Relaxed structures: AlCu

Biaxial strain was applied to AlCu in the (001) plane. Positive strain is tensile. The atoms and the rest of the lattice relaxed, so that the only stress is the imposed one.

AlCu (C2/m), relaxed in BLYP (SIESTA):
{"group": "C2/m", "cell": {"a": 12.216, "b": 4.137, "c": 7.061, "beta": 124.65}, "sites": [["Al", "2d", 0, 0.5, 0.5], ["Al", "4i", 0.124, 0.5, 0.0047], ["Al", "4i", 0.1544, 0, 0.46], ["Cu", "2a", 0, 0, 0], ["Cu", "4i", 0.1084, 0, 0.7718], ["Cu", "4i", 0.242, 0.5, 0.7554]]}

AlCu (C2/m), +0.75% biaxial strain in the (001) plane, relaxed in r2SCAN (VASP):
{"group": "C2/m", "cell": {"a": 11.941, "b": 4.099, "c": 6.823, "beta": 124.22}, "sites": [["Al", "2d", 0, 0.5, 0.5], ["Al", "4i", 0.1235, 0.5, 0.0074], ["Al", "4i", 0.1565, 0, 0.4621], ["Cu", "2a", 0, 0, 0], ["Cu", "4i", 0.1075, 0, 0.7705], ["Cu", "4i", 0.2415, 0.5, 0.7612]]}

AlCu (C2/m), +0.75% biaxial strain in the (001) plane, relaxed in PBEsol (VASP):
{"group": "C2/m", "cell": {"a": 11.929, "b": 4.098, "c": 6.808, "beta": 124.15}, "sites": [["Al", "2d", 0, 0.5, 0.5], ["Al", "4i", 0.1234, 0.5, 0.0088], ["Al", "4i", 0.1559, 0, 0.4602], ["Cu", "2a", 0, 0, 0], ["Cu", "4i", 0.1083, 0, 0.7712], ["Cu", "4i", 0.2413, 0.5, 0.7626]]}

AlCu (C2/m), +0.75% biaxial strain in the (001) plane, relaxed in BLYP (SIESTA):
{"group": "C2/m", "cell": {"a": 12.166, "b": 4.169, "c": 7.053, "beta": 124.06}, "sites": [["Al", "2d", 0, 0.5, 0.5], ["Al", "4i", 0.1246, 0.5, 0.0056], ["Al", "4i", 0.1547, 0, 0.4604], ["Cu", "2a", 0, 0, 0], ["Cu", "4i", 0.1077, 0, 0.771], ["Cu", "4i", 0.2418, 0.5, 0.7568]]}

AlCu (C2/m), +1.5% biaxial strain in the (001) plane, relaxed in r2SCAN (VASP):
{"group": "C2/m", "cell": {"a": 11.899, "b": 4.13, "c": 6.825, "beta": 123.7}, "sites": [["Al", "2d", 0, 0.5, 0.5], ["Al", "4i", 0.1242, 0.5, 0.0082], ["Al", "4i", 0.1569, 0, 0.4629], ["Cu", "2a", 0, 0, 0], ["Cu", "4i", 0.1069, 0, 0.7699], ["Cu", "4i", 0.2414, 0.5, 0.7622]]}

AlCu (C2/m), +1.5% biaxial strain in the (001) plane, relaxed in PBEsol (VASP):
{"group": "C2/m", "cell": {"a": 11.884, "b": 4.128, "c": 6.81, "beta": 123.62}, "sites": [["Al", "2d", 0, 0.5, 0.5], ["Al", "4i", 0.124, 0.5, 0.0097], ["Al", "4i", 0.1562, 0, 0.4608], ["Cu", "2a", 0, 0, 0], ["Cu", "4i", 0.1077, 0, 0.7707], ["Cu", "4i", 0.2412, 0.5, 0.7637]]}

AlCu (C2/m), +1.5% biaxial strain in the (001) plane, relaxed in BLYP (SIESTA):
{"group": "C2/m", "cell": {"a": 12.116, "b": 4.2, "c": 7.055, "beta": 123.51}, "sites": [["Al", "2d", 0, 0.5, 0.5], ["Al", "4i", 0.1251, 0.5, 0.0063], ["Al", "4i", 0.1551, 0, 0.461], ["Cu", "2a", 0, 0, 0], ["Cu", "4i", 0.1072, 0, 0.7707], ["Cu", "4i", 0.2417, 0.5, 0.7581]]}

AlCu (C2/m), +2.25% biaxial strain in the (001) plane, relaxed in r2SCAN (VASP):
{"group": "C2/m", "cell": {"a": 11.858, "b": 4.16, "c": 6.835, "beta": 123.22}, "sites": [["Al", "2d", 0, 0.5, 0.5], ["Al", "4i", 0.1247, 0.5, 0.0087], ["Al", "4i", 0.1573, 0, 0.4637], ["Cu", "2a", 0, 0, 0], ["Cu", "4i", 0.1065, 0, 0.7697], ["Cu", "4i", 0.2414, 0.5, 0.7629]]}

AlCu (C2/m), +2.25% biaxial strain in the (001) plane, relaxed in PBEsol (VASP):
{"group": "C2/m", "cell": {"a": 11.84, "b": 4.159, "c": 6.818, "beta": 123.12}, "sites": [["Al", "2d", 0, 0.5, 0.5], ["Al", "4i", 0.1246, 0.5, 0.0102], ["Al", "4i", 0.1565, 0, 0.4613], ["Cu", "2a", 0, 0, 0], ["Cu", "4i", 0.1075, 0, 0.7706], ["Cu", "4i", 0.2411, 0.5, 0.7646]]}

AlCu (C2/m), +2.25% biaxial strain in the (001) plane, relaxed in BLYP (SIESTA):
{"group": "C2/m", "cell": {"a": 12.066, "b": 4.231, "c": 7.062, "beta": 123.0}, "sites": [["Al", "2d", 0, 0.5, 0.5], ["Al", "4i", 0.1256, 0.5, 0.0068], ["Al", "4i", 0.1554, 0, 0.4617], ["Cu", "2a", 0, 0, 0], ["Cu", "4i", 0.107, 0, 0.7707], ["Cu", "4i", 0.2416, 0.5, 0.7589]]}

AlCu (C2/m), +2.25% biaxial strain in the (001) plane, other dimensions held, relaxed in r2SCAN (VASP):
{"group": "C2/m", "cell": {"a": 12.023, "b": 4.16, "c": 6.875, "beta": 123.76}, "sites": [["Al", "2d", 0, 0.5, 0.5], ["Al", "4i", 0.1244, 0.5, 0.008], ["Al", "4i", 0.1568, 0, 0.4631], ["Cu", "2a", 0, 0, 0], ["Cu", "4i", 0.1068, 0, 0.77], ["Cu", "4i", 0.2414, 0.5, 0.7615]]}

AlCu (C2/m), +2.25% biaxial strain in the (001) plane, other dimensions held, relaxed in PBEsol (VASP):
{"group": "C2/m", "cell": {"a": 12.01, "b": 4.159, "c": 6.862, "beta": 123.71}, "sites": [["Al", "2d", 0, 0.5, 0.5], ["Al", "4i", 0.1242, 0.5, 0.0094], ["Al", "4i", 0.156, 0, 0.4607], ["Cu", "2a", 0, 0, 0], ["Cu", "4i", 0.1079, 0, 0.7711], ["Cu", "4i", 0.2412, 0.5, 0.763]]}

AlCu (C2/m), +2.25% biaxial strain in the (001) plane, other dimensions held, relaxed in BLYP (SIESTA):
{"group": "C2/m", "cell": {"a": 12.245, "b": 4.231, "c": 7.112, "beta": 123.61}, "sites": [["Al", "2d", 0, 0.5, 0.5], ["Al", "4i", 0.1255, 0.5, 0.0063], ["Al", "4i", 0.1546, 0, 0.4607], ["Cu", "2a", 0, 0, 0], ["Cu", "4i", 0.1072, 0, 0.7711], ["Cu", "4i", 0.2416, 0.5, 0.7568]]}
